Relaxed structures: InAl

Hydrostatic pressure was applied to InAl. The atoms and the lattice relaxed at each pressure.

InAl (R-3m), unstable to distortion according to a learned potential, relaxed in PBEsol (GPAW):
{"group": "R-3m", "cell": {"a": 3.156, "c": 14.644}, "sites": [["Al", "3a", 0, 0, 0], ["In", "3b", 0, 0, 0.5]]}

InAl (R-3m), at 2 GPa, relaxed in PBEsol (GPAW):
{"group": "R-3m", "cell": {"a": 3.123, "c": 14.46}, "sites": [["Al", "3a", 0, 0, 0], ["In", "3b", 0, 0, 0.5]]}

InAl (R-3m), at 4 GPa, relaxed in PBEsol (GPAW):
{"group": "R-3m", "cell": {"a": 3.097, "c": 14.299}, "sites": [["Al", "3a", 0, 0, 0], ["In", "3b", 0, 0, 0.5]]}

InAl (R-3m), at 8 GPa, relaxed in PBEsol (GPAW):
{"group": "R-3m", "cell": {"a": 3.049, "c": 14.061}, "sites": [["Al", "3a", 0, 0, 0], ["In", "3b", 0, 0, 0.5]]}
